Relaxed structures: LuB2

Films of LuB2 with (11-20) faces were cut to different thicknesses. Each has the bulk's composition, and bare surfaces. The in-plane lattice was held at the bulk's, and all atoms relaxed.

LuB2 (P6/mmm), relaxed in rev-vdW-DF2 (CP2K):
{"group": "P6/mmm", "cell": {"a": 3.221, "c": 3.673}, "sites": [["B", "2d", "1/3", "2/3", 0.5], ["Lu", "1a", 0, 0, 0]]}

The (11-20) surface of LuB2 (P6/mmm), 6.4 Å film, relaxed in r2SCAN (VASP):
12
Lattice="5.6052 0 0 0 3.6998 0 0 0 17.8243" pbc="T T F"
Lu 2.803 0 6.301
B 0.825 1.85 6.677
B 4.781 1.85 6.677
B 1.886 1.85 8.06
B 3.719 1.85 8.06
Lu 0 0 8.16
Lu 2.803 0 9.665
B 0.916 1.85 9.764
B 4.689 1.85 9.764
B 1.978 1.85 11.147
B 3.627 1.85 11.147
Lu 0 0 11.524

The (11-20) surface of LuB2 (P6/mmm), 6.4 Å film, relaxed in PBEsol (GPAW):
12
Lattice="5.5672 0 0 0 3.6492 0 0 0 17.8243" pbc="T T F"
Lu 2.784 0 6.333
B 0.825 1.825 6.691
B 4.743 1.825 6.691
B 1.875 1.825 8.079
B 3.693 1.825 8.079
Lu 0 0 8.162
Lu 2.784 0 9.662
B 0.909 1.825 9.745
B 4.658 1.825 9.745
B 1.959 1.825 11.133
B 3.608 1.825 11.133
Lu 0 0 11.492

The (11-20) surface of LuB2 (P6/mmm), 6.4 Å film, relaxed in rev-vdW-DF2 (CP2K):
12
Lattice="5.5786 0 0 0 3.6731 0 0 0 17.8243" pbc="T T F"
Lu 2.789 0 6.316
B 0.823 1.837 6.684
B 4.756 1.837 6.684
B 1.879 1.837 8.069
B 3.7 1.837 8.069
Lu 0 0 8.167
Lu 2.789 0 9.657
B 0.91 1.837 9.755
B 4.668 1.837 9.755
B 1.966 1.837 11.14
B 3.612 1.837 11.14
Lu 0 0 11.509

The (11-20) surface of LuB2 (P6/mmm), 8.0 Å film, relaxed in r2SCAN (VASP):
15
Lattice="5.6052 0 0 0 3.6998 0 0 0 19.4324" pbc="T T F"
Lu 2.803 0 6.337
B 0.821 1.85 6.679
B 4.785 1.85 6.679
Lu 0 0 8.139
B 1.897 1.85 8.069
B 3.708 1.85 8.069
Lu 2.803 0 9.716
B 0.944 1.85 9.716
B 4.661 1.85 9.716
Lu 0 0 11.293
B 1.897 1.85 11.363
B 3.708 1.85 11.363
B 0.821 1.85 12.753
B 4.785 1.85 12.753
Lu 2.803 0 13.095

The (11-20) surface of LuB2 (P6/mmm), 8.0 Å film, relaxed in PBEsol (GPAW):
15
Lattice="5.5672 0 0 0 3.6492 0 0 0 19.4324" pbc="T T F"
Lu 2.784 0 6.372
B 0.823 1.825 6.695
B 4.745 1.825 6.695
Lu 0 0 8.148
B 1.884 1.825 8.088
B 3.684 1.825 8.088
Lu 2.784 0 9.716
B 0.935 1.825 9.716
B 4.632 1.825 9.716
Lu 0 0 11.284
B 1.884 1.825 11.344
B 3.684 1.825 11.344
B 0.823 1.825 12.737
B 4.745 1.825 12.737
Lu 2.784 0 13.06

The (11-20) surface of LuB2 (P6/mmm), 8.0 Å film, relaxed in rev-vdW-DF2 (CP2K):
15
Lattice="5.5786 0 0 0 3.6731 0 0 0 19.4324" pbc="T T F"
Lu 2.789 0 6.323
B 0.824 1.837 6.679
B 4.755 1.837 6.679
Lu 0 0 8.141
B 1.89 1.837 8.074
B 3.689 1.837 8.074
Lu 2.789 0 9.716
B 0.939 1.837 9.716
B 4.64 1.837 9.716
Lu 0 0 11.291
B 1.89 1.837 11.358
B 3.689 1.837 11.358
B 0.824 1.837 12.754
B 4.755 1.837 12.754
Lu 2.789 0 13.109

The (11-20) surface of LuB2 (P6/mmm), 9.6 Å film, relaxed in r2SCAN (VASP):
18
Lattice="5.6052 0 0 0 3.6998 0 0 0 21.0405" pbc="T T F"
Lu 2.803 0 6.308
B 0.825 1.85 6.676
B 4.78 1.85 6.676
Lu 0 0 8.12
B 1.895 1.85 8.075
B 3.71 1.85 8.075
Lu 2.803 0 9.699
B 0.929 1.85 9.721
B 4.677 1.85 9.721
Lu 0 0 11.341
B 1.874 1.85 11.32
B 3.731 1.85 11.32
Lu 2.803 0 12.921
B 0.908 1.85 12.966
B 4.698 1.85 12.966
B 1.977 1.85 14.364
B 3.628 1.85 14.364
Lu 0 0 14.732

The (11-20) surface of LuB2 (P6/mmm), 9.6 Å film, relaxed in PBEsol (GPAW):
18
Lattice="5.5672 0 0 0 3.6492 0 0 0 21.0405" pbc="T T F"
Lu 2.784 0 6.349
B 0.825 1.825 6.7
B 4.742 1.825 6.7
Lu 0 0 8.137
B 1.884 1.825 8.097
B 3.684 1.825 8.097
Lu 2.784 0 9.704
B 0.921 1.825 9.725
B 4.646 1.825 9.725
Lu 0 0 11.336
B 1.862 1.825 11.315
B 3.705 1.825 11.315
Lu 2.784 0 12.904
B 0.9 1.825 12.943
B 4.667 1.825 12.943
B 1.958 1.825 14.34
B 3.609 1.825 14.34
Lu 0 0 14.691

The (11-20) surface of LuB2 (P6/mmm), 9.6 Å film, relaxed in rev-vdW-DF2 (CP2K):
18
Lattice="5.5786 0 0 0 3.6731 0 0 0 21.0405" pbc="T T F"
Lu 2.789 0 6.319
B 0.825 1.837 6.682
B 4.754 1.837 6.682
Lu 0 0 8.12
B 1.888 1.837 8.083
B 3.691 1.837 8.083
Lu 2.789 0 9.698
B 0.922 1.837 9.722
B 4.656 1.837 9.722
Lu 0 0 11.342
B 1.867 1.837 11.319
B 3.712 1.837 11.319
Lu 2.789 0 12.92
B 0.901 1.837 12.958
B 4.677 1.837 12.958
B 1.965 1.837 14.358
B 3.614 1.837 14.358
Lu 0 0 14.722

The (11-20) surface of LuB2 (P6/mmm), 11.3 Å film, relaxed in r2SCAN (VASP):
21
Lattice="5.6052 0 0 0 3.6998 0 0 0 22.6486" pbc="T T F"
Lu 2.803 0 6.331
B 0.822 1.85 6.68
B 4.783 1.85 6.68
Lu 0 0 8.126
B 1.893 1.85 8.074
B 3.712 1.85 8.074
Lu 2.803 0 9.689
B 0.935 1.85 9.729
B 4.67 1.85 9.729
Lu 0 0 11.324
B 1.883 1.85 11.324
B 3.722 1.85 11.324
B 0.935 1.85 12.919
B 4.67 1.85 12.919
Lu 2.803 0 12.96
Lu 0 0 14.522
B 1.893 1.85 14.575
B 3.712 1.85 14.575
B 0.822 1.85 15.969
B 4.783 1.85 15.969
Lu 2.803 0 16.317

The (11-20) surface of LuB2 (P6/mmm), 11.3 Å film, relaxed in PBEsol (GPAW):
21
Lattice="5.5672 0 0 0 3.6492 0 0 0 22.6486" pbc="T T F"
Lu 2.784 0 6.366
B 0.823 1.825 6.702
B 4.744 1.825 6.702
Lu 0 0 8.141
B 1.882 1.825 8.1
B 3.685 1.825 8.1
Lu 2.784 0 9.697
B 0.926 1.825 9.734
B 4.641 1.825 9.734
Lu 0 0 11.324
B 1.868 1.825 11.324
B 3.7 1.825 11.324
B 0.926 1.825 12.914
B 4.641 1.825 12.914
Lu 2.784 0 12.951
Lu 0 0 14.508
B 1.882 1.825 14.549
B 3.685 1.825 14.549
B 0.823 1.825 15.947
B 4.744 1.825 15.947
Lu 2.784 0 16.282
